Relaxed structures: CdSnO3

A uniaxial stress strained CdSnO3 along [010]. Positive strain is tensile. Indices refer to the conventional cell of the ordered crystal (P21/m). The atoms and the rest of the lattice relaxed, so that the only stress is the imposed one.

CdSnO3 (P21/m), relaxed in r2SCAN+D3(BJ) (our DFT code):
{"group": "P2_1/m", "cell": {"a": 5.815, "b": 3.243, "c": 8.318, "beta": 108.78}, "sites": [["Cd", "2e", 0.0502, 0.75, 0.3362], ["O", "2e", 0.1854, 0.75, 0.6229], ["O", "2e", 0.3131, 0.25, 0.9174], ["O", "2e", 0.3443, 0.75, 0.2379], ["Sn", "2e", 0.4848, 0.75, 0.8262]]}

CdSnO3 (P21/m), relaxed in r2SCAN-L (VASP):
{"group": "P2_1/m", "cell": {"a": 5.868, "b": 3.273, "c": 8.398, "beta": 108.78}, "sites": [["Cd", "2e", 0.0536, 0.75, 0.3371], ["O", "2e", 0.1826, 0.75, 0.6242], ["O", "2e", 0.3135, 0.25, 0.918], ["O", "2e", 0.348, 0.75, 0.239], ["Sn", "2e", 0.4827, 0.75, 0.8264]]}

CdSnO3 (P21/m), relaxed in WC (SIESTA):
{"group": "P2_1/m", "cell": {"a": 5.885, "b": 3.297, "c": 8.388, "beta": 108.68}, "sites": [["Cd", "2e", 0.0486, 0.75, 0.3351], ["O", "2e", 0.1775, 0.75, 0.6223], ["O", "2e", 0.3116, 0.25, 0.9159], ["O", "2e", 0.3461, 0.75, 0.2424], ["Sn", "2e", 0.4834, 0.75, 0.8248]]}

CdSnO3 (P21/m), -0.75% uniaxial strain along [010], relaxed in r2SCAN (our DFT code):
{"group": "P2_1/m", "cell": {"a": 5.843, "b": 3.228, "c": 8.357, "beta": 108.68}, "sites": [["Cd", "2e", 0.0517, 0.75, 0.3369], ["O", "2e", 0.1851, 0.75, 0.6233], ["O", "2e", 0.3139, 0.25, 0.9177], ["O", "2e", 0.3449, 0.75, 0.2383], ["Sn", "2e", 0.4834, 0.75, 0.8262]]}

CdSnO3 (P21/m), -0.75% uniaxial strain along [010], relaxed in PBEsol (our DFT code):
{"group": "P2_1/m", "cell": {"a": 5.83, "b": 3.232, "c": 8.363, "beta": 108.41}, "sites": [["Cd", "2e", 0.053, 0.75, 0.3374], ["O", "2e", 0.1814, 0.75, 0.6232], ["O", "2e", 0.312, 0.25, 0.9179], ["O", "2e", 0.3464, 0.75, 0.2405], ["Sn", "2e", 0.4818, 0.75, 0.8259]]}

CdSnO3 (P21/m), -0.75% uniaxial strain along [010], relaxed in r2SCAN+D3(BJ) (our DFT code):
{"group": "P2_1/m", "cell": {"a": 5.825, "b": 3.219, "c": 8.335, "beta": 108.8}, "sites": [["Cd", "2e", 0.0506, 0.75, 0.3365], ["O", "2e", 0.1866, 0.75, 0.6224], ["O", "2e", 0.3131, 0.25, 0.9172], ["O", "2e", 0.3427, 0.75, 0.2373], ["Sn", "2e", 0.4848, 0.75, 0.8262]]}

CdSnO3 (P21/m), -0.75% uniaxial strain along [010], relaxed in r2SCAN-L (VASP):
{"group": "P2_1/m", "cell": {"a": 5.878, "b": 3.249, "c": 8.412, "beta": 108.78}, "sites": [["Cd", "2e", 0.0538, 0.75, 0.3372], ["O", "2e", 0.1838, 0.75, 0.6237], ["O", "2e", 0.3134, 0.25, 0.9179], ["O", "2e", 0.3467, 0.75, 0.2385], ["Sn", "2e", 0.4825, 0.75, 0.8263]]}

CdSnO3 (P21/m), -0.75% uniaxial strain along [010], relaxed in WC (SIESTA):
{"group": "P2_1/m", "cell": {"a": 5.896, "b": 3.272, "c": 8.404, "beta": 108.7}, "sites": [["Cd", "2e", 0.0486, 0.75, 0.3353], ["O", "2e", 0.1791, 0.75, 0.6217], ["O", "2e", 0.3114, 0.25, 0.9157], ["O", "2e", 0.3442, 0.75, 0.2415], ["Sn", "2e", 0.4835, 0.75, 0.8248]]}

CdSnO3 (P21/m), -1.5% uniaxial strain along [010], relaxed in r2SCAN (our DFT code):
{"group": "P2_1/m", "cell": {"a": 5.854, "b": 3.204, "c": 8.373, "beta": 108.69}, "sites": [["Cd", "2e", 0.052, 0.75, 0.3372], ["O", "2e", 0.1862, 0.75, 0.6229], ["O", "2e", 0.3138, 0.25, 0.9176], ["O", "2e", 0.3436, 0.75, 0.2378], ["Sn", "2e", 0.4833, 0.75, 0.8261]]}

CdSnO3 (P21/m), -1.5% uniaxial strain along [010], relaxed in PBEsol (our DFT code):
{"group": "P2_1/m", "cell": {"a": 5.841, "b": 3.208, "c": 8.378, "beta": 108.42}, "sites": [["Cd", "2e", 0.0533, 0.75, 0.3377], ["O", "2e", 0.1826, 0.75, 0.6227], ["O", "2e", 0.3119, 0.25, 0.9178], ["O", "2e", 0.3451, 0.75, 0.24], ["Sn", "2e", 0.4817, 0.75, 0.8259]]}

CdSnO3 (P21/m), -1.5% uniaxial strain along [010], relaxed in r2SCAN+D3(BJ) (our DFT code):
{"group": "P2_1/m", "cell": {"a": 5.835, "b": 3.194, "c": 8.352, "beta": 108.83}, "sites": [["Cd", "2e", 0.0508, 0.75, 0.3368], ["O", "2e", 0.1879, 0.75, 0.6219], ["O", "2e", 0.313, 0.25, 0.917], ["O", "2e", 0.3411, 0.75, 0.2367], ["Sn", "2e", 0.4848, 0.75, 0.8262]]}

CdSnO3 (P21/m), -1.5% uniaxial strain along [010], relaxed in r2SCAN-L (VASP):
{"group": "P2_1/m", "cell": {"a": 5.889, "b": 3.224, "c": 8.426, "beta": 108.8}, "sites": [["Cd", "2e", 0.0541, 0.75, 0.3374], ["O", "2e", 0.1849, 0.75, 0.6231], ["O", "2e", 0.3132, 0.25, 0.9177], ["O", "2e", 0.3454, 0.75, 0.2381], ["Sn", "2e", 0.4823, 0.75, 0.8262]]}

CdSnO3 (P21/m), -1.5% uniaxial strain along [010], relaxed in WC (SIESTA):
{"group": "P2_1/m", "cell": {"a": 5.907, "b": 3.248, "c": 8.42, "beta": 108.72}, "sites": [["Cd", "2e", 0.0486, 0.75, 0.3355], ["O", "2e", 0.1805, 0.75, 0.6211], ["O", "2e", 0.3113, 0.25, 0.9155], ["O", "2e", 0.3424, 0.75, 0.2407], ["Sn", "2e", 0.4836, 0.75, 0.8247]]}

CdSnO3 (P21/m), -2.25% uniaxial strain along [010], relaxed in r2SCAN (our DFT code):
{"group": "P2_1/m", "cell": {"a": 5.864, "b": 3.179, "c": 8.389, "beta": 108.71}, "sites": [["Cd", "2e", 0.0523, 0.75, 0.3374], ["O", "2e", 0.1873, 0.75, 0.6224], ["O", "2e", 0.3136, 0.25, 0.9174], ["O", "2e", 0.3422, 0.75, 0.2374], ["Sn", "2e", 0.4832, 0.75, 0.826]]}

CdSnO3 (P21/m), -2.25% uniaxial strain along [010], relaxed in PBEsol (our DFT code):
{"group": "P2_1/m", "cell": {"a": 5.852, "b": 3.183, "c": 8.394, "beta": 108.43}, "sites": [["Cd", "2e", 0.0535, 0.75, 0.3379], ["O", "2e", 0.1837, 0.75, 0.6222], ["O", "2e", 0.3117, 0.25, 0.9176], ["O", "2e", 0.3437, 0.75, 0.2396], ["Sn", "2e", 0.4816, 0.75, 0.8258]]}

CdSnO3 (P21/m), -2.25% uniaxial strain along [010], relaxed in r2SCAN+D3(BJ) (our DFT code):
{"group": "P2_1/m", "cell": {"a": 5.846, "b": 3.17, "c": 8.368, "beta": 108.86}, "sites": [["Cd", "2e", 0.051, 0.75, 0.337], ["O", "2e", 0.1891, 0.75, 0.6214], ["O", "2e", 0.3128, 0.25, 0.9167], ["O", "2e", 0.3395, 0.75, 0.2361], ["Sn", "2e", 0.4848, 0.75, 0.8261]]}

CdSnO3 (P21/m), -2.25% uniaxial strain along [010], relaxed in r2SCAN-L (VASP):
{"group": "P2_1/m", "cell": {"a": 5.899, "b": 3.199, "c": 8.44, "beta": 108.82}, "sites": [["Cd", "2e", 0.0541, 0.75, 0.3376], ["O", "2e", 0.1862, 0.75, 0.6226], ["O", "2e", 0.3131, 0.25, 0.9175], ["O", "2e", 0.3437, 0.75, 0.2374], ["Sn", "2e", 0.4824, 0.75, 0.8262]]}

CdSnO3 (P21/m), -2.25% uniaxial strain along [010], relaxed in WC (SIESTA):
{"group": "P2_1/m", "cell": {"a": 5.918, "b": 3.223, "c": 8.436, "beta": 108.76}, "sites": [["Cd", "2e", 0.0486, 0.75, 0.3357], ["O", "2e", 0.182, 0.75, 0.6205], ["O", "2e", 0.3112, 0.25, 0.9153], ["O", "2e", 0.3405, 0.75, 0.2399], ["Sn", "2e", 0.4837, 0.75, 0.8247]]}

CdSnO3 (P21/m), -2.25% uniaxial strain along [010], other dimensions held, relaxed in r2SCAN (our DFT code):
{"group": "P2_1/m", "cell": {"a": 5.832, "b": 3.179, "c": 8.341, "beta": 108.66}, "sites": [["Cd", "2e", 0.05, 0.75, 0.3365], ["O", "2e", 0.189, 0.75, 0.6214], ["O", "2e", 0.3126, 0.25, 0.9171], ["O", "2e", 0.3404, 0.75, 0.2367], ["Sn", "2e", 0.4846, 0.75, 0.8259]]}

CdSnO3 (P21/m), -2.25% uniaxial strain along [010], other dimensions held, relaxed in PBEsol (our DFT code):
{"group": "P2_1/m", "cell": {"a": 5.819, "b": 3.183, "c": 8.346, "beta": 108.42}, "sites": [["Cd", "2e", 0.051, 0.75, 0.3369], ["O", "2e", 0.1856, 0.75, 0.6212], ["O", "2e", 0.3106, 0.25, 0.9172], ["O", "2e", 0.3416, 0.75, 0.2387], ["Sn", "2e", 0.4832, 0.75, 0.8257]]}

CdSnO3 (P21/m), -2.25% uniaxial strain along [010], other dimensions held, relaxed in r2SCAN+D3(BJ) (our DFT code):
{"group": "P2_1/m", "cell": {"a": 5.815, "b": 3.17, "c": 8.318, "beta": 108.78}, "sites": [["Cd", "2e", 0.0485, 0.75, 0.336], ["O", "2e", 0.1908, 0.75, 0.6204], ["O", "2e", 0.3119, 0.25, 0.9165], ["O", "2e", 0.3378, 0.75, 0.2355], ["Sn", "2e", 0.4861, 0.75, 0.8259]]}

CdSnO3 (P21/m), -2.25% uniaxial strain along [010], other dimensions held, relaxed in r2SCAN-L (VASP):
{"group": "P2_1/m", "cell": {"a": 5.868, "b": 3.199, "c": 8.398, "beta": 108.78}, "sites": [["Cd", "2e", 0.0518, 0.75, 0.3366], ["O", "2e", 0.1879, 0.75, 0.6216], ["O", "2e", 0.3122, 0.25, 0.9172], ["O", "2e", 0.3418, 0.75, 0.2365], ["Sn", "2e", 0.4838, 0.75, 0.8261]]}

CdSnO3 (P21/m), -2.25% uniaxial strain along [010], other dimensions held, relaxed in WC (SIESTA):
{"group": "P2_1/m", "cell": {"a": 5.884, "b": 3.223, "c": 8.389, "beta": 108.69}, "sites": [["Cd", "2e", 0.047, 0.75, 0.335], ["O", "2e", 0.1831, 0.75, 0.6197], ["O", "2e", 0.31, 0.25, 0.9152], ["O", "2e", 0.3395, 0.75, 0.2394], ["Sn", "2e", 0.4846, 0.75, 0.8245]]}
